Crystal record: NbTa3O8 (P4/mmm)

This crystal was built from HfZr3O8 (P-4m2; itself made from ZrO2 by substitution) by replacing Zr by Ta, then replacing Hf by Nb.

PBE: plane-wave DFT (our DFT code), gave the structure
MACE-MPA-0: machine-learned potential, relaxed for itself

Computing times, on virtual CPUs of a shared Intel Xeon (Granite Rapids) server
Method | k-points | One run
PBE (our DFT code) | 9×9×3 | 36 s on 1 CPU
rSCAN (VASP) | 9×9×3 | not given
MACE-MPA-0 | n/a | under 1 s on 1 CPU
One run is the wall time to compute the 12-atom cell from scratch, at fixed geometry with those k-points, plus any analysis of its bands, orbitals and charges, which differs between methods.

The density of states is a broadened average over interpolated bands, and can be 20% or more from the value at the Fermi level itself. The orbitals' densities at the program's own Fermi level add up to more than the PBE density of states. Two such values in three are over 10% too low, and some by half.

The crystal is tetragonal (P4/mmm). Its primitive cell in JSON:
{"lattice_angstrom": [[3.5403, 0.0, 0.0], [0.0, 3.5403, 0.0], [0.0, 0.0, 10.0283]], "species": ["O", "O", "O", "O", "O", "O", "O", "O", "Ta", "Ta", "Ta", "Nb"], "fractional": [[0.0, 0.5, 0.8774], [0.0, 0.5, 0.1226], [0.5, 0.0, 0.1226], [0.5, 0.0, 0.8774], [0.0, 0.5, 0.3658], [0.0, 0.5, 0.6342], [0.5, 0.0, 0.6342], [0.5, 0.0, 0.3658], [0.0, 0.0, 0.7426], [0.5, 0.5, 0.0], [0.0, 0.0, 0.2574], [0.5, 0.5, 0.5]]}

Property | Method and value
Formation energy (eV/atom) | PBE gives −2.292, MACE-MPA-0 gives −2.521
Volume per atom (Å³) | PBE gives 10.47, MACE-MPA-0 gives 10.55
Bulk modulus (GPa) | MACE-MPA-0 gives 301
Density of states within 0.4 eV of E_F (states/eV per atom) | PBE gives 0.87
Highest phonon at Γ (cm⁻¹) | PBE gives 565, MACE-MPA-0 gives 577

It has no band gap in PBE, and the states at the Fermi level are mainly Ta d and Nb d.

At 0 K, PBE finds it unstable, with imaginary vibration at the zone centre (down to 168i cm⁻¹).